Relaxed structures: W3MoSe4Te4

Biaxial strain was applied to W3MoSe4Te4 in the (001) plane. Positive strain is tensile. Indices refer to the conventional cell of the ordered crystal (Pm). The atoms and the rest of the lattice relaxed, so that the only stress is the imposed one.

W3MoSe4Te4 (Pm), -3% biaxial strain in the (001) plane, relaxed in r2SCAN+D3(BJ) (VASP):
{"group": "Pm", "cell": {"a": 5.92, "b": 3.283, "c": 14.336, "beta": 90.02}, "sites": [["Mo", "1b", 0.9939, 0.5, 0.4847], ["Se", "1a", 0.6112, 0, 0.8958], ["Se", "1a", 0.8895, 0, 0.3599], ["Se", "1b", 0.7314, 0.5, 0.6247], ["Se", "1b", 0.764, 0.5, 0.0895], ["Te", "1a", 0.2425, 0, 0.604], ["Te", "1a", 0.2687, 0, 0.1395], ["Te", "1b", 0.1058, 0.5, 0.8455], ["Te", "1b", 0.3849, 0.5, 0.3809], ["W", "1a", 0.633, 0, 0.4997], ["W", "1a", 0.995, 0, 0.9881], ["W", "1b", 0.3802, 0.5, 0.9971]]}

W3MoSe4Te4 (Pm), -3% biaxial strain in the (001) plane, relaxed in rev-vdW-DF2 (VASP):
{"group": "Pm", "cell": {"a": 5.934, "b": 3.281, "c": 14.409, "beta": 90.02}, "sites": [["Mo", "1b", 0.9929, 0.5, 0.5151], ["Se", "1a", 0.6133, 0, 0.1051], ["Se", "1a", 0.8875, 0, 0.6408], ["Se", "1b", 0.7315, 0.5, 0.3742], ["Se", "1b", 0.7644, 0.5, 0.91], ["Te", "1a", 0.2411, 0, 0.3951], ["Te", "1a", 0.2688, 0, 0.8595], ["Te", "1b", 0.1083, 0.5, 0.1557], ["Te", "1b", 0.3829, 0.5, 0.6197], ["W", "1a", 0.6315, 0, 0.5001], ["W", "1a", 0.9965, 0, 0.0121], ["W", "1b", 0.3813, 0.5, 0.003]]}

W3MoSe4Te4 (Pm), -1.5% biaxial strain in the (001) plane, relaxed in r2SCAN+D3(BJ) (VASP):
{"group": "Pm", "cell": {"a": 6.012, "b": 3.334, "c": 14.159, "beta": 90.27}, "sites": [["Mo", "1b", 0.9918, 0.5, 0.5158], ["Se", "1a", 0.612, 0, 0.1036], ["Se", "1a", 0.8901, 0, 0.6409], ["Se", "1b", 0.729, 0.5, 0.3745], ["Se", "1b", 0.7643, 0.5, 0.911], ["Te", "1a", 0.2407, 0, 0.3976], ["Te", "1a", 0.2688, 0, 0.86], ["Te", "1b", 0.1069, 0.5, 0.1547], ["Te", "1b", 0.3862, 0.5, 0.6177], ["W", "1a", 0.6339, 0, 0.5], ["W", "1a", 0.9961, 0, 0.0119], ["W", "1b", 0.3802, 0.5, 0.0027]]}

W3MoSe4Te4 (Pm), -1.5% biaxial strain in the (001) plane, relaxed in rev-vdW-DF2 (VASP):
{"group": "Pm", "cell": {"a": 6.026, "b": 3.331, "c": 14.199, "beta": 90.32}, "sites": [["Mo", "1b", 0.9901, 0.5, 0.5158], ["Se", "1a", 0.6151, 0, 0.1045], ["Se", "1a", 0.8875, 0, 0.6421], ["Se", "1b", 0.7282, 0.5, 0.3732], ["Se", "1b", 0.7651, 0.5, 0.9101], ["Te", "1a", 0.2384, 0, 0.397], ["Te", "1a", 0.2697, 0, 0.8587], ["Te", "1b", 0.1098, 0.5, 0.1561], ["Te", "1b", 0.3838, 0.5, 0.6184], ["W", "1a", 0.6319, 0, 0.4999], ["W", "1a", 0.9984, 0, 0.0121], ["W", "1b", 0.3819, 0.5, 0.0026]]}

W3MoSe4Te4 (Pm), +1.5% biaxial strain in the (001) plane, relaxed in r2SCAN+D3(BJ) (VASP):
{"group": "Pm", "cell": {"a": 6.195, "b": 3.435, "c": 13.753, "beta": 90.38}, "sites": [["Mo", "1b", 0.989, 0.5, 0.5168], ["Se", "1a", 0.6103, 0, 0.1027], ["Se", "1a", 0.8894, 0, 0.6431], ["Se", "1b", 0.7271, 0.5, 0.3731], ["Se", "1b", 0.7672, 0.5, 0.9111], ["Te", "1a", 0.2391, 0, 0.3996], ["Te", "1a", 0.2697, 0, 0.8583], ["Te", "1b", 0.1074, 0.5, 0.1556], ["Te", "1b", 0.3882, 0.5, 0.6165], ["W", "1a", 0.6354, 0, 0.4999], ["W", "1a", 0.9968, 0, 0.0116], ["W", "1b", 0.3805, 0.5, 0.0021]]}

W3MoSe4Te4 (Pm), +1.5% biaxial strain in the (001) plane, relaxed in rev-vdW-DF2 (VASP):
{"group": "Pm", "cell": {"a": 6.209, "b": 3.433, "c": 13.732, "beta": 90.49}, "sites": [["Mo", "1b", 0.9879, 0.5, 0.5169], ["Se", "1a", 0.6128, 0, 0.104], ["Se", "1a", 0.8877, 0, 0.6449], ["Se", "1b", 0.7269, 0.5, 0.3709], ["Se", "1b", 0.767, 0.5, 0.91], ["Te", "1a", 0.2376, 0, 0.3989], ["Te", "1a", 0.2697, 0, 0.8566], ["Te", "1b", 0.1097, 0.5, 0.1578], ["Te", "1b", 0.3866, 0.5, 0.6171], ["W", "1a", 0.6347, 0, 0.4994], ["W", "1a", 0.9983, 0, 0.012], ["W", "1b", 0.3812, 0.5, 0.002]]}

W3MoSe4Te4 (Pm), +3% biaxial strain in the (001) plane, relaxed in r2SCAN+D3(BJ) (VASP):
{"group": "Pm", "cell": {"a": 6.286, "b": 3.486, "c": 13.487, "beta": 90.28}, "sites": [["Mo", "1b", 0.9864, 0.5, 0.5171], ["Se", "1a", 0.6101, 0, 0.1029], ["Se", "1a", 0.8876, 0, 0.6448], ["Se", "1b", 0.7255, 0.5, 0.3719], ["Se", "1b", 0.7702, 0.5, 0.9106], ["Te", "1a", 0.2376, 0, 0.4001], ["Te", "1a", 0.2724, 0, 0.857], ["Te", "1b", 0.108, 0.5, 0.1566], ["Te", "1b", 0.3872, 0.5, 0.6161], ["W", "1a", 0.635, 0, 0.5001], ["W", "1a", 0.9979, 0, 0.0113], ["W", "1b", 0.3822, 0.5, 0.002]]}

W3MoSe4Te4 (Pm), +3% biaxial strain in the (001) plane, relaxed in rev-vdW-DF2 (VASP):
{"group": "Pm", "cell": {"a": 6.301, "b": 3.484, "c": 13.416, "beta": 90.43}, "sites": [["Mo", "1b", 0.9853, 0.5, 0.5171], ["Se", "1a", 0.6128, 0, 0.1046], ["Se", "1a", 0.886, 0, 0.6471], ["Se", "1b", 0.7252, 0.5, 0.369], ["Se", "1b", 0.7697, 0.5, 0.9093], ["Te", "1a", 0.236, 0, 0.3992], ["Te", "1a", 0.2722, 0, 0.8548], ["Te", "1b", 0.1104, 0.5, 0.1594], ["Te", "1b", 0.386, 0.5, 0.6167], ["W", "1a", 0.6345, 0, 0.4995], ["W", "1a", 0.999, 0, 0.0118], ["W", "1b", 0.3829, 0.5, 0.002]]}

W3MoSe4Te4 (Pm), +3% biaxial strain in the (001) plane, other dimensions held, relaxed in r2SCAN+D3(BJ) (VASP):
{"group": "Pm", "cell": {"a": 6.287, "b": 3.486, "c": 13.972, "beta": 90.37}, "sites": [["Mo", "1b", 0.988, 0.5, 0.5167], ["Se", "1a", 0.6088, 0, 0.0993], ["Se", "1a", 0.8903, 0, 0.64], ["Se", "1b", 0.7264, 0.5, 0.3767], ["Se", "1b", 0.769, 0.5, 0.9142], ["Te", "1a", 0.2385, 0, 0.4026], ["Te", "1a", 0.27, 0, 0.8614], ["Te", "1b", 0.1075, 0.5, 0.1522], ["Te", "1b", 0.3884, 0.5, 0.6138], ["W", "1a", 0.6357, 0, 0.5004], ["W", "1a", 0.9973, 0, 0.0113], ["W", "1b", 0.3803, 0.5, 0.002]]}

W3MoSe4Te4 (Pm), +3% biaxial strain in the (001) plane, other dimensions held, relaxed in rev-vdW-DF2 (VASP):
{"group": "Pm", "cell": {"a": 6.301, "b": 3.484, "c": 13.977, "beta": 90.42}, "sites": [["Mo", "1b", 0.9864, 0.5, 0.5169], ["Se", "1a", 0.6113, 0, 0.1002], ["Se", "1a", 0.8883, 0, 0.6416], ["Se", "1b", 0.7261, 0.5, 0.3749], ["Se", "1b", 0.7694, 0.5, 0.9133], ["Te", "1a", 0.2369, 0, 0.4021], ["Te", "1a", 0.2705, 0, 0.8597], ["Te", "1b", 0.1098, 0.5, 0.154], ["Te", "1b", 0.3862, 0.5, 0.6143], ["W", "1a", 0.6347, 0, 0.5001], ["W", "1a", 0.9992, 0, 0.0117], ["W", "1b", 0.3812, 0.5, 0.0017]]}
